Ti8Si2C3N3 (P-3m1)

The starting structure is a calculated one from the Open Quantum Materials Database.

Our DFT code relaxed the cell in r2SCAN, with our DFT code's soft PAW datasets, plane waves to 500 eV, Gaussian smearing of 0.1 eV. A copy was also relaxed with PBEsol (our DFT code), the machine-learned potential MACE-MPA-0 and the hybrid HSE06 (our DFT code).

Computing times, on virtual CPUs of a shared AMD EPYC server
Method | k-points | One run
r2SCAN (our DFT code) | 13×13×2 | 69 s on 1 CPU
r2SCAN (VASP) | 13×13×2 | not given
PBEsol (our DFT code) | 13×13×2 | 39 s on 1 CPU
r2SCAN-L (VASP) | 13×13×2 | not given
SCAN (VASP) | 13×13×2 | not given
HSE06 (our DFT code) | 12×12×2 | 44 s on 8 CPUs
HSE12s (our DFT code) | 12×12×2 | 53 s on 8 CPUs
MACE-MPA-0 | n/a | under 1 s on 1 CPU
One run is the wall time to compute the 16-atom cell from scratch, at fixed geometry with those k-points, plus any analysis of its bands, orbitals and charges, which differs between methods.

The formation energy's elemental references include diamond-cubic C. HSE06 tends to make a metal's bands too wide and its moments too large, so a GGA is often nearer to measurement. The density of states is a broadened average over interpolated bands, and can be 20% or more from the value at the Fermi level itself. The k-mesh alone can make changes of about 3% in the density of states, so its trend here is hardly resolved.

The crystal is trigonal (P-3m1). Its primitive cell in fractional coordinates:
a, b, c = 3.028, 3.028, 22.571 Å; α, β, γ = 90°, 90°, 120°
C 0 0 0
C 0.3333 0.6667 0.8873
C 0.6667 0.3333 0.1127
N 0 0 0.5
N 0.3333 0.6667 0.6077
N 0.6667 0.3333 0.3923
Si 0.3333 0.6667 0.2518
Si 0.6667 0.3333 0.7482
Ti 0 0 0.1622
Ti 0 0 0.8378
Ti 0 0 0.3416
Ti 0 0 0.6584
Ti 0.3333 0.6667 0.0541
Ti 0.6667 0.3333 0.9459
Ti 0.3333 0.6667 0.4449
Ti 0.6667 0.3333 0.5551

At 0 K, PBEsol finds no imaginary vibration at the zone centre, though MACE-MPA-0 finds it unstable, with imaginary vibration in a supercell of 64 atoms (down to 57i cm⁻¹).

Method | Formation energy (eV/atom) | Bulk modulus (GPa) | Density of states within 0.4 eV of E_F (states/eV per atom) | Shear modulus (GPa)
r2SCAN | −1.313 | n/a | 0.31 | n/a
PBEsol | −1.292 | 222 | 0.31 | 159
MACE-MPA-0 | −1.194 | 212 | n/a | 148
HSE06 | −1.282 | n/a | 0.24 | n/a